Hexagonal V3TiS4Se4 from first principles

V3TiS4Se4 was modelled from Mo3ReS4Se4 (P-6m2; itself made from MoS2 by substitution) by replacing Mo by V, then replacing Re by Ti.

Method
GPAW relaxed the cell in PBE+D3(BJ), with GPAW's PBE PAW data sets, plane waves to 550 eV, Gaussian smearing of 0.1 eV, D3(BJ) dispersion. That geometry also served for r2SCAN+rVV10 (VASP).

Computing times, on virtual CPUs of a shared server
Method | k-points | One run
PBE+D3(BJ) (GPAW) | 12×12×2 | 9.2 min on 8 CPUs
r2SCAN+rVV10 (VASP) | 12×12×2 | not given
One run is the wall time to compute the 12-atom cell from scratch, at fixed geometry with those k-points, plus any analysis of its bands, orbitals and charges, which differs between methods.

The density of states is a broadened average over interpolated bands, and can be 20% or more from the value at the Fermi level itself. The formation energy's elemental references include the S8 molecule. The spins were started parallel, and another order may lie lower.

Structure
The crystal is hexagonal (P-6m2). Its primitive cell in POSCAR format:
V3TiS4Se4
1.0
-1.6295 2.8223 0
-1.6295 -2.8223 0
0 0 23.9345
S Se V Ti
4 4 3 1
Direct
0.6667 0.3333 0.1876
0.3333 0.6667 0.5633
0.6667 0.3333 0.8124
0.3333 0.6667 0.4367
0.3333 0.6667 0.0671
0.6667 0.3333 0.3152
0.3333 0.6667 0.9329
0.6667 0.3333 0.6848
0.6667 0.3333 0
0.3333 0.6667 0.2464
0.3333 0.6667 0.7536
0.6667 0.3333 0.5

Properties
Formation energy (eV/atom): PBE+D3(BJ) gives −0.914
Spin moment per atom (μB): PBE+D3(BJ) gives 0.21, r2SCAN+rVV10 gives 0.23
Volume per atom (Å³): PBE+D3(BJ) gives 18.35
Density of states within 0.4 eV of E_F (states/eV per atom): PBE+D3(BJ) gives 0.46, r2SCAN+rVV10 gives 0.24

It has no band gap in PBE+D3(BJ).